Orthorhombic Pb5STe3Se from first principles

This crystal was modelled from Ba5SSe4 (Immm) by replacing Ba by Pb, then replacing 75% of the Se by Te in an ordered pattern.

VASP relaxed the cell in HSE06, with PBE PAW potentials (S, Se, Te_GW, Pb_d), a 450 eV cutoff, Gaussian smearing of 0.02 eV, 25% exact exchange screened at 0.2 1/Å, and energies, forces and stresses corrected to twice the k-points along each axis by r2SCAN's change. A copy was also relaxed with r2SCAN (VASP).

Computing times, on virtual CPUs of a shared Intel Xeon server
Method | k-points | One run
HSE06 (VASP) | 3×3×3 | 10 min on 16 CPUs
r2SCAN (VASP) | 6×6×6 | 3.4 min on 6 CPUs
HSE12 (VASP) | 3×3×3 | 6.5 min on 16 CPUs
One run is the wall time to compute the 10-atom cell from scratch, at fixed geometry with those k-points, plus any analysis of its bands, orbitals and charges, which differs between methods. Semilocal runs correct the energies, forces and stresses of HSE06 (VASP) for a coarse k-mesh, and a single run's time leaves them out.

A machine-learned potential finds that this structure, once disturbed, distorts and gains at least 7 meV per atom. Spin-orbit coupling is left out of the properties listed below, though the crystal holds Pb and Te. The formation energy's elemental references include the S8 molecule. The HSE06 k-mesh is coarse, which can put its gap about 0.1 eV off.

The crystal is orthorhombic (Imm2). Its primitive cell in extended XYZ format, in Å:
10
Lattice="-4.4688 0 0 0 6.3628 0 2.2344 -3.1814 -11.2181" pbc="T T T"
S -2.234 0 -11.129
Te 0 3.181 -8.948
Te -2.234 0 -2.321
Te 0 3.181 -4.33
Se -2.234 0 -6.829
Pb 0 0 -0.057
Pb -2.234 3.181 -6.662
Pb 0 0 -4.752
Pb -2.234 3.181 -1.959
Pb 0 0 -9.103

Property | Method and value
Band gap (eV) | HSE06 gives 0.79, r2SCAN gives 0.66
Formation energy (eV/atom) | HSE06 gives −0.481, r2SCAN gives −0.544
Volume per atom (Å³) | HSE06 gives 31.90, r2SCAN gives 32.14
Harmonic-mean electron mass (m_e) | r2SCAN gives 0.190

In HSE06 the gap is indirect; the valence edge is mainly Te p and Pb s. Local-orbital BLYP in the program SIESTA disagrees on the volume per atom, giving 36.45 Å³. PBEsol in the program VASP disagrees on the band gap, giving 0.21 eV.

At 0 K, the machine-learned potential SevenNet-l3i5 finds it unstable, with imaginary vibration at the zone centre (down to 86i cm⁻¹).